Relaxed structures: InAlNSb

Films of InAlNSb with (11-20) faces were cut to different thicknesses. Each has the bulk's composition, and bare surfaces. Indices refer to the conventional cell of the ordered crystal (P3m1). The in-plane lattice was held at the bulk's, and all atoms relaxed.

The (11-20) surface of InAlNSb (P3m1), 3.9 Å film, relaxed in PBE:
8
Lattice="6.6092 0 0 0 6.8236 0 0 0 14.9698" pbc="T T F"
Sb 0.815 3.695 5.837
In 3.32 3.696 7.062
N 4.439 1.991 7.486
Al 6.231 1.99 7.486
N 4.439 5.403 7.483
Al 6.231 5.402 7.484
In 3.32 0.284 7.907
Sb 0.815 0.284 9.132

The (11-20) surface of InAlNSb (P3m1), 5.9 Å film, relaxed in PBE:
12
Lattice="6.6092 0 0 0 6.8236 0 0 0 16.9396" pbc="T T F"
Sb 0.7 3.146 5.965
Al 6.198 5.394 6.76
N 4.405 5.576 6.846
In 3.319 3.768 6.886
In 3.797 0.122 8.47
Sb 0.879 0.151 8.47
N 4.297 2.37 8.47
Al 6.198 2.531 8.47
In 3.319 3.768 10.054
N 4.405 5.576 10.094
Al 6.198 5.394 10.179
Sb 0.7 3.146 10.975

The (11-20) surface of InAlNSb (P3m1), 7.9 Å film, relaxed in PBE:
16
Lattice="6.6092 0 0 0 6.8236 0 0 0 18.9094" pbc="T T F"
Sb 0.698 3.267 5.737
Al 6.196 5.305 6.975
In 3.176 3.699 7.065
N 4.412 5.425 7.204
Al 6.193 2.459 8.132
N 4.317 2.321 8.38
Sb 0.839 0.148 8.606
In 3.777 0.121 8.57
In 3.777 3.533 10.34
Sb 0.839 3.56 10.304
N 4.317 5.733 10.53
Al 6.193 5.871 10.777
N 4.412 2.013 11.705
In 3.176 0.288 11.844
Al 6.196 1.893 11.934
Sb 0.698 6.679 13.172
